Computed properties of Hf3Se5Te (R3)

The starting structure is that of HfSe2 (P-3m1), with 1/6 of the Se replaced by Te in one ordered arrangement.

Method
GPAW relaxed the cell in PBE+D3(BJ), with GPAW's PBE PAW data sets, plane waves to 450 eV, Gaussian smearing of 0.02 eV, D3(BJ) dispersion. That geometry also served for the hybrid HSE06@PBE (GPAW) and r2SCAN+rVV10 (VASP).

Computing times, on virtual CPUs of a shared server
Method | k-points | One run
PBE+D3(BJ) (GPAW) | 5×5×5 | 2.4 min on 2 CPUs
r2SCAN+rVV10 (VASP) | 5×5×5 | not given
HSE06@PBE (GPAW) | 3×3×3 | 2.6 min on 2 CPUs
One run is the wall time to compute the 9-atom cell from scratch, at fixed geometry with those k-points, plus any analysis of its bands, orbitals and charges, which differs between methods.

The HSE06@PBE k-mesh misses a band edge, which was reached by a step of 0.50 eV along the PBE+D3(BJ) bands. Spin-orbit coupling is left out of the properties listed below, though the crystal holds Te.

Properties
Property | Method and value
Band gap (eV) | PBE+D3(BJ) gives 0.08, HSE06@PBE gives 0.78, r2SCAN+rVV10 gives 0.37
Formation energy (eV/atom) | PBE+D3(BJ) gives −1.243
Volume per atom (Å³) | PBE+D3(BJ) gives 25.17
Harmonic-mean electron mass (m_e) | r2SCAN+rVV10 gives 0.412
Harmonic-mean hole mass (m_e) | r2SCAN+rVV10 gives 0.25
Highest TO phonon at Γ (cm⁻¹) | PBE+D3(BJ) gives 215

Stability
At 0 K, PBE+D3(BJ) finds no imaginary vibration at the zone centre.

Structure
The crystal is trigonal (R3). Its primitive cell in POSCAR format:
Hf3Se5Te
1.0
3.2451 1.8736 6.2099
-3.2451 1.8736 6.2099
0 -3.7471 6.2099
Se Te Hf
5 1 3
Direct
0.7482 0.4201 0.0895
0.9166 0.9166 0.9166
0.4201 0.0895 0.7482
0.5833 0.5833 0.5833
0.0895 0.7482 0.4201
0.2363 0.2363 0.2363
0.6739 0.997 0.3352
0.3352 0.6739 0.997
0.997 0.3352 0.6739

Hf has 5 Se at 2.66 to 2.67 and 1 Te at 2.87 Å.